Relaxed structures: Al5As4Sb

A uniaxial stress strained Al5As4Sb along [001]. Positive strain is tensile. The atoms and the rest of the lattice relaxed, so that the only stress is the imposed one.

Al5As4Sb (I-4), relaxed in HSE06 (VASP):
{"group": "I-4", "cell": {"a": 9.123, "c": 5.773}, "sites": [["Al", "2a", 0, 0, 0], ["Al", "8g", 0.1052, 0.2907, 0.5164], ["As", "8g", 0.0997, 0.8039, 0.7497], ["Sb", "2c", 0, 0.5, 0.25]]}

Al5As4Sb (I-4), relaxed in PBEsol (VASP):
{"group": "I-4", "cell": {"a": 9.129, "c": 5.778}, "sites": [["Al", "2a", 0, 0, 0], ["Al", "8g", 0.1052, 0.2906, 0.5169], ["As", "8g", 0.0998, 0.8042, 0.7498], ["Sb", "2c", 0, 0.5, 0.25]]}

Al5As4Sb (I-4), relaxed in vdW-DF2 (VASP):
{"group": "I-4", "cell": {"a": 9.388, "c": 5.941}, "sites": [["Al", "2a", 0, 0, 0], ["Al", "8g", 0.1049, 0.291, 0.5156], ["As", "8g", 0.0996, 0.8036, 0.7495], ["Sb", "2c", 0, 0.5, 0.25]]}

Al5As4Sb (I-4), +0.75% uniaxial strain along [001], relaxed in HSE06 (VASP):
{"group": "I-4", "cell": {"a": 9.103, "c": 5.817}, "sites": [["Al", "2a", 0, 0, 0], ["Al", "8g", 0.1052, 0.2907, 0.5163], ["As", "8g", 0.0997, 0.804, 0.7496], ["Sb", "2c", 0, 0.5, 0.25]]}

Al5As4Sb (I-4), +0.75% uniaxial strain along [001], relaxed in PBEsol (VASP):
{"group": "I-4", "cell": {"a": 9.107, "c": 5.822}, "sites": [["Al", "2a", 0, 0, 0], ["Al", "8g", 0.1053, 0.2906, 0.5169], ["As", "8g", 0.0998, 0.8042, 0.7497], ["Sb", "2c", 0, 0.5, 0.25]]}

Al5As4Sb (I-4), +0.75% uniaxial strain along [001], relaxed in r2SCAN (VASP):
{"group": "I-4", "cell": {"a": 9.108, "c": 5.821}, "sites": [["Al", "2a", 0, 0, 0], ["Al", "8g", 0.1054, 0.2905, 0.5166], ["As", "8g", 0.0996, 0.804, 0.7497], ["Sb", "2c", 0, 0.5, 0.25]]}

Al5As4Sb (I-4), +0.75% uniaxial strain along [001], relaxed in vdW-DF2 (VASP):
{"group": "I-4", "cell": {"a": 9.368, "c": 5.985}, "sites": [["Al", "2a", 0, 0, 0], ["Al", "8g", 0.1049, 0.2911, 0.5156], ["As", "8g", 0.0996, 0.8037, 0.7494], ["Sb", "2c", 0, 0.5, 0.25]]}

Al5As4Sb (I-4), +1.5% uniaxial strain along [001], relaxed in HSE06 (VASP):
{"group": "I-4", "cell": {"a": 9.081, "c": 5.86}, "sites": [["Al", "2a", 0, 0, 0], ["Al", "8g", 0.1053, 0.2907, 0.5163], ["As", "8g", 0.0996, 0.804, 0.7496], ["Sb", "2c", 0, 0.5, 0.25]]}

Al5As4Sb (I-4), +1.5% uniaxial strain along [001], relaxed in PBEsol (VASP):
{"group": "I-4", "cell": {"a": 9.084, "c": 5.865}, "sites": [["Al", "2a", 0, 0, 0], ["Al", "8g", 0.1053, 0.2906, 0.5168], ["As", "8g", 0.0998, 0.8043, 0.7496], ["Sb", "2c", 0, 0.5, 0.25]]}

Al5As4Sb (I-4), +1.5% uniaxial strain along [001], relaxed in r2SCAN (VASP):
{"group": "I-4", "cell": {"a": 9.086, "c": 5.864}, "sites": [["Al", "2a", 0, 0, 0], ["Al", "8g", 0.1054, 0.2905, 0.5165], ["As", "8g", 0.0996, 0.8041, 0.7496], ["Sb", "2c", 0, 0.5, 0.25]]}

Al5As4Sb (I-4), +1.5% uniaxial strain along [001], relaxed in vdW-DF2 (VASP):
{"group": "I-4", "cell": {"a": 9.349, "c": 6.029}, "sites": [["Al", "2a", 0, 0, 0], ["Al", "8g", 0.1049, 0.2911, 0.5156], ["As", "8g", 0.0996, 0.8037, 0.7493], ["Sb", "2c", 0, 0.5, 0.25]]}

Al5As4Sb (I-4), +2.25% uniaxial strain along [001], relaxed in HSE06 (VASP):
{"group": "I-4", "cell": {"a": 9.06, "c": 5.904}, "sites": [["Al", "2a", 0, 0, 0], ["Al", "8g", 0.1053, 0.2908, 0.5162], ["As", "8g", 0.0996, 0.8041, 0.7495], ["Sb", "2c", 0, 0.5, 0.25]]}

Al5As4Sb (I-4), +2.25% uniaxial strain along [001], relaxed in PBEsol (VASP):
{"group": "I-4", "cell": {"a": 9.063, "c": 5.908}, "sites": [["Al", "2a", 0, 0, 0], ["Al", "8g", 0.1054, 0.2906, 0.5168], ["As", "8g", 0.0998, 0.8043, 0.7496], ["Sb", "2c", 0, 0.5, 0.25]]}

Al5As4Sb (I-4), +2.25% uniaxial strain along [001], relaxed in r2SCAN (VASP):
{"group": "I-4", "cell": {"a": 9.066, "c": 5.907}, "sites": [["Al", "2a", 0, 0, 0], ["Al", "8g", 0.1054, 0.2906, 0.5165], ["As", "8g", 0.0996, 0.8041, 0.7495], ["Sb", "2c", 0, 0.5, 0.25]]}

Al5As4Sb (I-4), +2.25% uniaxial strain along [001], relaxed in vdW-DF2 (VASP):
{"group": "I-4", "cell": {"a": 9.33, "c": 6.074}, "sites": [["Al", "2a", 0, 0, 0], ["Al", "8g", 0.105, 0.2912, 0.5156], ["As", "8g", 0.0996, 0.8038, 0.7492], ["Sb", "2c", 0, 0.5, 0.25]]}

Al5As4Sb (I-4), +2.25% uniaxial strain along [001], other dimensions held, relaxed in HSE06 (VASP):
{"group": "I-4", "cell": {"a": 9.124, "c": 5.904}, "sites": [["Al", "2a", 0, 0, 0], ["Al", "8g", 0.1052, 0.2908, 0.516], ["As", "8g", 0.0996, 0.8039, 0.7495], ["Sb", "2c", 0, 0.5, 0.25]]}

Al5As4Sb (I-4), +2.25% uniaxial strain along [001], other dimensions held, relaxed in PBEsol (VASP):
{"group": "I-4", "cell": {"a": 9.129, "c": 5.908}, "sites": [["Al", "2a", 0, 0, 0], ["Al", "8g", 0.1053, 0.2906, 0.5165], ["As", "8g", 0.0997, 0.8042, 0.7496], ["Sb", "2c", 0, 0.5, 0.25]]}

Al5As4Sb (I-4), +2.25% uniaxial strain along [001], other dimensions held, relaxed in r2SCAN (VASP):
{"group": "I-4", "cell": {"a": 9.129, "c": 5.907}, "sites": [["Al", "2a", 0, 0, 0], ["Al", "8g", 0.1053, 0.2906, 0.5163], ["As", "8g", 0.0996, 0.804, 0.7495], ["Sb", "2c", 0, 0.5, 0.25]]}

Al5As4Sb (I-4), +2.25% uniaxial strain along [001], other dimensions held, relaxed in vdW-DF2 (VASP):
{"group": "I-4", "cell": {"a": 9.387, "c": 6.074}, "sites": [["Al", "2a", 0, 0, 0], ["Al", "8g", 0.1049, 0.2912, 0.5154], ["As", "8g", 0.0996, 0.8037, 0.7492], ["Sb", "2c", 0, 0.5, 0.25]]}
